Tetragonal Ni3Zn2Ga from first principles

The starting structure is that of NiZn (Pm-3m), with 1/3 of the Zn replaced by Ga in one ordered arrangement.

VASP relaxed the cell in PBE, with PBE PAW potentials (Ni, Zn, Ga_d), a 450 eV cutoff, Gaussian smearing of 0.1 eV. A copy was also relaxed with the machine-learned potential MACE-MPA-0.

Computing times, on virtual CPUs of a shared server
Method | k-points | One run
PBE (VASP) | 13×13×4 | 75 s on 1 CPU
r2SCAN (VASP) | 13×13×4 | 3 min on 2 CPUs
MACE-MPA-0 | n/a | under 1 s on 1 CPU
One run is the wall time to compute the 6-atom cell from scratch, at fixed geometry with those k-points, plus any analysis of its bands, orbitals and charges, which differs between methods.

The density of states is a broadened average over interpolated bands, and can be 20% or more from the value at the Fermi level itself. PBE: This metal's shear constants change too much with the k-mesh or smearing to give. The properties listed below are for a state with no moment on Ni.

Tetragonal, P4/mmm (No. 123), with a = 2.786 Å, c = 9.456 Å
Ni 1a (0, 0, 0), 2g (0, 0, 0.338)
Zn 2h (1/2, 1/2, 0.166)
Ga 1d (1/2, 1/2, 1/2)

At 0 K, PBE finds no imaginary vibration at the zone centre.

Property | PBE | MACE-MPA-0
Formation energy (eV/atom) | −0.293 | −0.301
Volume per atom (Å³) | 12.23 | 12.22
Bulk modulus (GPa) | 148 | 145
Density of states at E_F (states/eV per atom) | 0.52 | n/a
Highest phonon at Γ (cm⁻¹) | 237 | 220

It has no band gap in PBE, and the states at the Fermi level are mainly Ni d.